Relaxed structures: Sn3Ge2Si

One point defect at a time was put into Sn3Ge2Si: Si vacancy; Ge vacancy (next to 1 Ge and 3 Si); Ge vacancy (next to 1 Ge and 3 Sn). The perfect cell has 24 atoms. Its lattice was held, and the atoms relaxed.

A neutral Si vacancy in Sn3Ge2Si (P3m1), 24-atom cell, relaxed in PBEsol (VASP):
{"group": "P3m1", "cell": {"a": 8.549, "c": 10.64}, "sites": [["Ge", "1b", "1/3", "2/3", 0.3504], ["Ge", "1b", "1/3", "2/3", 0.5878], ["Ge", "3d", 0.3277, 0.1639, 0.3677], ["Ge", "3d", 0.3415, 0.1707, 0.6028], ["Si", "3d", 0.5008, 0.0017, 0.6622], ["Sn", "1a", 0, 0, 0.7111], ["Sn", "1c", "2/3", "1/3", 0.0115], ["Sn", "1c", "2/3", "1/3", 0.2804], ["Sn", "3d", 0.0208, 0.5104, 0.9089], ["Sn", "3d", 0.1253, 0.2506, 0.9952], ["Sn", "3d", 0.1645, 0.3289, 0.2667]]}

A neutral Ge vacancy (next to 1 Ge and 3 Si) in Sn3Ge2Si (P3m1), 24-atom cell, relaxed in PBEsol (VASP):
{"group": "P3m1", "cell": {"a": 8.549, "c": 10.64}, "sites": [["Ge", "1a", 0, 0, 0.547], ["Ge", "3d", 0.0016, 0.5008, 0.5686], ["Ge", "3d", 0.506, 0.0119, 0.3338], ["Si", "1c", "2/3", "1/3", 0.6378], ["Si", "3d", 0.1653, 0.3306, 0.6291], ["Sn", "1b", "1/3", "2/3", 0.2647], ["Sn", "1b", "1/3", "2/3", 0.9927], ["Sn", "1c", "2/3", "1/3", 0.8854], ["Sn", "3d", 0.1616, 0.3232, 0.8755], ["Sn", "3d", 0.2726, 0.1363, 0.2799], ["Sn", "3d", 0.3313, 0.1656, 0.0089]]}

A neutral Ge vacancy (next to 1 Ge and 3 Sn) in Sn3Ge2Si (P3m1), 24-atom cell, relaxed in PBEsol (VASP):
{"group": "P3m1", "cell": {"a": 8.549, "c": 10.64}, "sites": [["Ge", "1a", 0, 0, 0.5571], ["Ge", "3d", 0.0016, 0.5008, 0.5787], ["Ge", "3d", 0.5059, 0.0119, 0.3438], ["Si", "1c", "2/3", "1/3", 0.6479], ["Si", "3d", 0.1653, 0.3306, 0.6391], ["Sn", "1b", "1/3", "2/3", 0.0028], ["Sn", "1b", "1/3", "2/3", 0.2747], ["Sn", "1c", "2/3", "1/3", 0.8954], ["Sn", "3d", 0.1616, 0.3231, 0.8855], ["Sn", "3d", 0.2726, 0.1363, 0.29], ["Sn", "3d", 0.3313, 0.1656, 0.019]]}
